CeAu2Sn2 (I4/mmm)

This crystal was modelled from CeAu2Si2 (I4/mmm) by replacing Si by Sn.

Method
Structure relaxed by PBEsol in the program VASP. Also run on that structure: the hybrid HSE06 (our DFT code). Relaxed separately: the machine-learned potential PET-OMat-S.

Computing times, on virtual CPUs of a shared AMD EPYC server
Method | k-points | One run
PBEsol (VASP) | 10×10×10 | not given
r2SCAN (VASP) | 10×10×10 | not given
HSE06 (our DFT code) | 8×8×8 | 5.7 min on 12 CPUs
HISS (our DFT code) | 8×8×8 | 6.2 min on 12 CPUs
PET-OMat-S | n/a | under 1 s on 1 CPU
One run is the wall time to compute the 5-atom cell from scratch, at fixed geometry with those k-points, plus any analysis of its bands, orbitals and charges, which differs between methods.

A machine-learned potential finds that this structure, once disturbed, distorts and gains at least 43 meV per atom. Optical values are for the mean permittivity over polarisations, from direct transitions, broadened by 0.1 eV or more, and lack excitons, local fields and phonons. They have a k-mesh of their own (18×18×18), which can leave them a few per cent off. Free electrons have Gaussian fillings of 0.2 eV here, and an assumed damping of 0.1 eV. In tests on known metals, the reflectance of orange or red light was typically 5 points off, but up to 30 in coloured ones such as copper and gold. Where d or f shells are partly filled, semilocal DFT can put their empty levels several eV too low, or make an insulator a metal, and the spectrum is then far off. HSE06 tends to make a metal's bands too wide and its moments too large, so a GGA is often nearer to measurement. The spins were started parallel, and another order may lie lower.

Structure
The crystal is tetragonal (I4/mmm). Its primitive cell in JSON:
{"lattice_angstrom": [[-4.6137, 0.0, 0.0], [0.0, 4.6137, 0.0], [2.3069, -2.3069, -5.5236]], "species": ["Sn", "Sn", "Ce", "Au", "Au"], "fractional": [[0.6232, 0.6232, 0.2465], [0.3768, 0.3768, 0.7535], [0.0, 0.0, 0.0], [0.75, 0.25, 0.5], [0.25, 0.75, 0.5]]}

Properties
Property | PBEsol | HSE06 | PET-OMat-S
Formation energy (eV/atom) | −0.441 | n/a | −0.464
Spin moment per atom (μB) | 0.19 | 0.21 | n/a
Volume per atom (Å³) | 23.52 | n/a | 25.32
Reflectance at 589 nm (%) | 55.3 | n/a | n/a

It has no band gap in PBEsol, and the states at the Fermi level are mainly Ce f. It has none in HSE06 or HISS either. With 13×13×13 k-points in place of 10×10×10, PBEsol converged to another spin state. LDA in our DFT code has no result, as its electronic state failed the program's own checks. OFR2 in the program VASP has no result, as it failed a test of convergence.

Stability
At 0 K, PET-OMat-S finds it unstable, with imaginary vibration at the zone centre (down to 59i cm⁻¹).